Relaxed structures: HfZrO4

In HfZrO4, every Zr atom was replaced by Ti or Ge. Each began in the structure of HfZrO4, and the atoms and the lattice relaxed within its symmetry.

HfTiO4 (Pc), relaxed in LDA (Quantum ESPRESSO):
{"group": "Pc", "cell": {"a": 4.894, "b": 4.909, "c": 5.259, "beta": 96.78}, "sites": [["Hf", "2a", 0.7569, 0.2839, 0.0358], ["O", "2a", 0.122, 0.0488, 0.11], ["O", "2a", 0.4919, 0.4516, 0.7051], ["O", "2a", 0.6121, 0.0556, 0.338], ["O", "2a", 0.9973, 0.4529, 0.3621], ["Ti", "2a", 0.2937, 0.2199, 0.4491]]}

HfGeO4 (Pc), relaxed in LDA (Quantum ESPRESSO):
{"group": "Pc", "cell": {"a": 4.802, "b": 4.875, "c": 5.238, "beta": 96.24}, "sites": [["Ge", "2a", 0.2877, 0.2181, 0.4448], ["Hf", "2a", 0.7592, 0.2801, 0.0281], ["O", "2a", 0.0044, 0.4523, 0.358], ["O", "2a", 0.1198, 0.0351, 0.132], ["O", "2a", 0.4957, 0.438, 0.6883], ["O", "2a", 0.6072, 0.0693, 0.3489]]}

HfGeO4 (Pc), held on the lattice of HfZrO4, relaxed in LDA (Quantum ESPRESSO):
{"group": "Pc", "cell": {"a": 5.014, "b": 4.998, "c": 5.196, "beta": 90.16}, "sites": [["Ge", "2a", 0.7075, 0.2413, 0.5652], ["Hf", "2a", 0.2169, 0.2596, 0.9663], ["O", "2a", 0.0072, 0.4413, 0.6408], ["O", "2a", 0.3975, 0.0603, 0.646], ["O", "2a", 0.5174, 0.4741, 0.3268], ["O", "2a", 0.8794, 0.0135, 0.855]]}
